Computed properties of BaSrCa6Se8 (Imm2)

BaSrCa6Se8 was built from BaCa3Se4 (P4/mmm) by rearranging the Ca and Ba atoms into a pattern of space group Imma, then replacing 50% of the Ba by Sr in an ordered pattern.

How was it computed?
We optimised the atoms and lattice with plane-wave HSE06 in VASP, keeping the symmetry. For comparison we relaxed it with r2SCAN (VASP).

Computing times, on virtual CPUs of a shared Intel Xeon server
Method | k-points | One run
HSE06 (VASP) | 3×3×3 | 27 min on 16 CPUs
r2SCAN (VASP) | 4×4×4 | 3.8 min on 8 CPUs
r2SCAN0 (VASP) | 3×3×3 | 15 min on 16 CPUs
One run is the wall time to compute the 16-atom cell from scratch, at fixed geometry with those k-points, plus any analysis of its bands, orbitals and charges, which differs between methods. Semilocal runs correct the energies, forces and stresses of HSE06 (VASP) for a coarse k-mesh, and a single run's time leaves them out.

The HSE06 k-mesh is coarse, which can put its gap about 0.05 eV off.

Where are the atoms?
The crystal is orthorhombic (Imm2). Its primitive cell in extended XYZ format, in Å:
16
Lattice="-4.3222 4.3222 0 -4.324 -4.324 0 4.3231 0.0009 12.1183" pbc="T T T"
Ca 0 0 5.98
Ca -4.323 -0.001 6.094
Ca -2.162 -2.162 3.103
Ca -2.161 2.161 3.051
Ca -2.162 -2.162 9.034
Ca 0 0 0.029
Sr -2.161 2.161 9.049
Se -2.162 -2.162 0.104
Se -2.162 -2.162 12.095
Se -2.162 -2.162 6.07
Se -2.161 2.161 5.978
Se 0 0 3.007
Se -4.323 -0.001 3.195
Se 0 0 8.908
Se -4.323 -0.001 9.12
Ba -4.323 -0.001 0.012

What is known of its stability?
At 0 K, the machine-learned potential PET-OMat-S finds no imaginary vibration in a supercell of 64 atoms. Its HSE06 energy of mixing from BaCa3Se4 and SrCa3Se4 in the Imma structure is +4 meV/atom.

What does the calculation predict?
Band gap (eV): HSE06 gives 2.96, r2SCAN gives 2.46
Formation energy (eV/atom): HSE06 gives −2.188, r2SCAN gives −2.288
Volume per atom (Å³): HSE06 gives 28.31, r2SCAN gives 28.34

In HSE06 the gap is direct in this ordered cell; the valence edge is mainly Se p; the conduction edge is mainly Ca d. r2SCAN0 typically makes a semiconductor's gap 0.7 eV too wide. The hybrid r2SCAN0 in the program VASP disagrees on the band gap, giving 3.93 eV. GLLB-SC in the program GPAW has no result, as it didn't converge within the allowed steps.